Relaxed structures: HfPt5Al

In HfPt5Al, every Pt atom was replaced by Cu, Pd or Au. Each began in the structure of HfPt5Al, and the atoms and the lattice relaxed within its symmetry.

HfPt5Al (P4/mmm), relaxed in LDA (VASP):
{"group": "P4/mmm", "cell": {"a": 3.952, "c": 7.011}, "sites": [["Al", "1d", 0.5, 0.5, 0.5], ["Hf", "1a", 0, 0, 0], ["Pt", "1c", 0.5, 0.5, 0], ["Pt", "4i", 0, 0.5, 0.2821]]}

HfCu5Al (P4/mmm), unstable to distortion according to a learned potential, relaxed in PBEsol (our DFT code):
{"group": "P4/mmm", "cell": {"a": 4.342, "c": 5.263}, "sites": [["Al", "1d", 0.5, 0.5, 0.5], ["Cu", "1c", 0.5, 0.5, 0], ["Cu", "4i", 0, 0.5, 0.2708], ["Hf", "1a", 0, 0, 0]]}

HfCu5Al (P4/mmm), unstable to distortion according to a learned potential, relaxed in LDA (VASP):
{"group": "P4/mmm", "cell": {"a": 4.31, "c": 5.175}, "sites": [["Al", "1d", 0.5, 0.5, 0.5], ["Cu", "1c", 0.5, 0.5, 0], ["Cu", "4i", 0, 0.5, 0.2695], ["Hf", "1a", 0, 0, 0]]}

HfPd5Al (P4/mmm), relaxed in LDA (VASP):
{"group": "P4/mmm", "cell": {"a": 3.95, "c": 6.836}, "sites": [["Al", "1d", 0.5, 0.5, 0.5], ["Hf", "1a", 0, 0, 0], ["Pd", "1c", 0.5, 0.5, 0], ["Pd", "4i", 0, 0.5, 0.2827]]}

HfAu5Al (P4/mmm), relaxed in PBEsol (our DFT code):
{"group": "P4/mmm", "cell": {"a": 4.281, "c": 6.844}, "sites": [["Al", "1d", 0.5, 0.5, 0.5], ["Au", "1c", 0.5, 0.5, 0], ["Au", "4i", 0, 0.5, 0.2855], ["Hf", "1a", 0, 0, 0]]}

HfAu5Al (P4/mmm), relaxed in LDA (VASP):
{"group": "P4/mmm", "cell": {"a": 4.249, "c": 6.788}, "sites": [["Al", "1d", 0.5, 0.5, 0.5], ["Au", "1c", 0.5, 0.5, 0], ["Au", "4i", 0, 0.5, 0.285], ["Hf", "1a", 0, 0, 0]]}

HfAu5Al (P4/mmm), held on the lattice of HfPt5Al, relaxed in r2SCAN (our DFT code):
{"group": "P4/mmm", "cell": {"a": 3.995, "c": 7.075}, "sites": [["Al", "1d", 0.5, 0.5, 0.5], ["Au", "1c", 0.5, 0.5, 0], ["Au", "4i", 0, 0.5, 0.2889], ["Hf", "1a", 0, 0, 0]]}

HfAu5Al (P4/mmm), held on the lattice of HfPt5Al, relaxed in PBEsol (our DFT code):
{"group": "P4/mmm", "cell": {"a": 3.976, "c": 7.046}, "sites": [["Al", "1d", 0.5, 0.5, 0.5], ["Au", "1c", 0.5, 0.5, 0], ["Au", "4i", 0, 0.5, 0.2879], ["Hf", "1a", 0, 0, 0]]}

HfAu5Al (P4/mmm), held on the lattice of HfPt5Al, relaxed in LDA (VASP):
{"group": "P4/mmm", "cell": {"a": 3.953, "c": 7.011}, "sites": [["Al", "1d", 0.5, 0.5, 0.5], ["Au", "1c", 0.5, 0.5, 0], ["Au", "4i", 0, 0.5, 0.2874], ["Hf", "1a", 0, 0, 0]]}
